PbZn5S5Se (P3m1)

This crystal was built from HgZn5S5Se (P3m1; itself made from ZnS by substitution) by replacing Hg by Pb.

How was it computed?
We optimised the atoms and lattice with plane-wave PBEsol in VASP, keeping the symmetry. We then ran the hybrid HSE06 (VASP) on the result. For comparison we relaxed it with the machine-learned potential PET-OMAD-S.

Computing times, on virtual CPUs of a shared Intel Xeon server
Method | k-points | One run
PBEsol (VASP) | 8×8×1 | 2.1 min on 1 CPU
HLE17 (VASP) | 8×8×1 | 8.7 min on 1 CPU
RS-DDH (VASP) | 4×4×1 | 4.8 min on 6 CPUs
HSE06 (VASP) | 4×4×1 | 4.1 min on 8 CPUs
PET-OMAD-S | n/a | under 1 s on 1 CPU
One run is the wall time to compute the 12-atom cell from scratch, at fixed geometry with those k-points, plus any analysis of its bands, orbitals and charges, which differs between methods. One run of RS-DDH (VASP) leaves out the run for its permittivity. Semilocal runs correct the energies, forces and stresses of HSE06 (VASP) for a coarse k-mesh, and a single run's time leaves them out.

A machine-learned potential finds that this structure, once disturbed, distorts and gains at least 27 meV per atom. Spin-orbit coupling is left out of the properties listed below, though the crystal holds Pb. The formation energy's elemental references include the S8 molecule. The HSE06 k-mesh is coarse, which can put its gap about 0.05 eV off.

Where are the atoms?
Trigonal, P3m1 (No. 156), with a = 3.860 Å, c = 20.168 Å
S 1c (2/3, 1/3, 0.2773), 1b (1/3, 2/3, 0.4277), 1c (2/3, 1/3, 0.6551), 1b (1/3, 2/3, 0.8081), 1c (2/3, 1/3, 0.9598)
Zn 1b (1/3, 2/3, 0.9942), 1c (2/3, 1/3, 0.1608), 1b (1/3, 2/3, 0.3112), 1b (1/3, 2/3, 0.6913), 1c (2/3, 1/3, 0.8426)
Se 1b (1/3, 2/3, 0.1172)
Pb 1c (2/3, 1/3, 0.5048)

What does the calculation predict?
Band gap (eV): PBEsol gives 0.72, HSE06 gives 1.48
Formation energy (eV/atom): PBEsol gives −0.666, PET-OMAD-S gives −0.680
Volume per atom (Å³): PBEsol gives 21.68, PET-OMAD-S gives 21.65
Harmonic-mean electron mass (m_e): PBEsol gives 0.971, HSE06 gives 1.013

In PBEsol the gap is indirect; the conduction edge is mainly Pb p and S p.

What is known of its stability?
At 0 K, PBEsol finds it unstable, with imaginary vibration at the zone centre (down to 28i cm⁻¹).